Relaxed structures: Cd7ZnSe8

Shear strain was applied to Cd7ZnSe8 between [11-20] and [0001]. The strain is the decrease of the right angle between them, in hundredths of a radian. Only the atoms relaxed in the strained cells.

Cd7ZnSe8 (P3m1), +1.2% shear strain between [11-20] and [0001], relaxed in r2SCAN (VASP):
16
Lattice="2.1472 0.0129 3.7191 2.1472 0.0129 -3.7191 0.1691 28.1974 0" pbc="T T T"
Cd 4.307 3.452 0
Se 0.04 6.08 0
Cd 4.353 10.608 0
Se 0.085 13.237 0
Cd 4.398 17.767 0
Se 0.132 20.397 0
Zn 0.154 24.673 -0.001
Se 4.45 27.156 0
Se 2.164 2.516 1.24
Cd 2.183 7.017 1.24
Se 2.21 9.671 1.24
Cd 2.228 14.175 1.24
Se 2.255 16.83 1.24
Cd 2.275 21.34 1.24
Se 2.302 24.004 1.239
Cd 2.298 28.058 1.239

Cd7ZnSe8 (P3m1), +1.2% shear strain between [11-20] and [0001], relaxed in PBEsol (VASP):
16
Lattice="2.1309 0.0128 3.6909 2.1309 0.0128 -3.6909 0.1679 27.9794 0" pbc="T T T"
Cd 4.276 3.428 0
Se 0.041 6.037 0
Cd 4.319 10.53 0
Se 0.083 13.138 0
Cd 4.363 17.629 0
Se 0.131 20.238 0
Zn 0.15 24.468 0
Se 4.421 26.944 0
Se 2.149 2.498 1.231
Cd 2.167 6.966 1.23
Se 2.193 9.6 1.231
Cd 2.21 14.067 1.23
Se 2.236 16.701 1.231
Cd 2.257 21.172 1.23
Se 2.282 23.814 1.23
Cd 2.285 27.843 1.23

Cd7ZnSe8 (P3m1), +2.4% shear strain between [11-20] and [0001], relaxed in r2SCAN (VASP):
16
Lattice="2.1472 0.0258 3.7191 2.1472 0.0258 -3.7191 0.3383 28.1974 0" pbc="T T T"
Cd 4.318 3.477 0.001
Se 0.078 6.08 0
Cd 4.411 10.633 0.001
Se 0.17 13.236 0
Cd 4.502 17.793 0.001
Se 0.266 20.397 -0.002
Zn 0.308 24.675 0
Se 4.61 27.183 -0.001
Se 2.179 2.529 1.241
Cd 2.217 7.029 1.24
Se 2.272 9.683 1.241
Cd 2.308 14.187 1.239
Se 2.363 16.842 1.241
Cd 2.405 21.354 1.238
Se 2.457 24.018 1.24
Cd 2.453 28.072 1.238

Cd7ZnSe8 (P3m1), +2.4% shear strain between [11-20] and [0001], relaxed in PBEsol (VASP):
16
Lattice="2.1309 0.0256 3.6909 2.1309 0.0256 -3.6909 0.3357 27.9794 0" pbc="T T T"
Cd 4.29 3.454 0.001
Se 0.081 6.037 -0.001
Cd 4.377 10.555 0.001
Se 0.167 13.138 -0.001
Cd 4.464 17.655 0.001
Se 0.261 20.237 -0.001
Zn 0.3 24.468 0
Se 4.579 26.97 -0.001
Se 2.167 2.511 1.232
Cd 2.203 6.979 1.229
Se 2.255 9.613 1.231
Cd 2.289 14.08 1.229
Se 2.342 16.714 1.232
Cd 2.384 21.184 1.229
Se 2.434 23.827 1.231
Cd 2.44 27.856 1.23

Cd7ZnSe8 (P3m1), +3.6% shear strain between [11-20] and [0001], relaxed in r2SCAN (VASP):
16
Lattice="2.1472 0.0387 3.7191 2.1472 0.0387 -3.7191 0.5074 28.1974 0" pbc="T T T"
Cd 4.33 3.504 0.003
Se 0.118 6.08 -0.001
Cd 4.468 10.659 0.003
Se 0.254 13.237 -0.001
Cd 4.605 17.819 0.002
Se 0.4 20.397 -0.003
Zn 0.459 24.674 -0.001
Se 4.768 27.208 -0.002
Se 2.196 2.541 1.243
Cd 2.252 7.042 1.239
Se 2.334 9.696 1.243
Cd 2.388 14.2 1.239
Se 2.471 16.855 1.242
Cd 2.535 21.366 1.237
Se 2.609 24.031 1.24
Cd 2.607 28.085 1.237

Cd7ZnSe8 (P3m1), +3.6% shear strain between [11-20] and [0001], relaxed in PBEsol (VASP):
16
Lattice="2.1309 0.0384 3.6909 2.1309 0.0384 -3.6909 0.5036 27.9794 0" pbc="T T T"
Cd 4.304 3.479 0.002
Se 0.122 6.037 -0.002
Cd 4.435 10.581 0.002
Se 0.25 13.138 -0.002
Cd 4.566 17.68 0.002
Se 0.392 20.237 -0.002
Zn 0.448 24.468 0
Se 4.739 26.995 -0.001
Se 2.185 2.523 1.233
Cd 2.24 6.992 1.228
Se 2.317 9.626 1.233
Cd 2.368 14.093 1.228
Se 2.448 16.726 1.233
Cd 2.51 21.197 1.228
Se 2.584 23.839 1.231
Cd 2.595 27.869 1.229
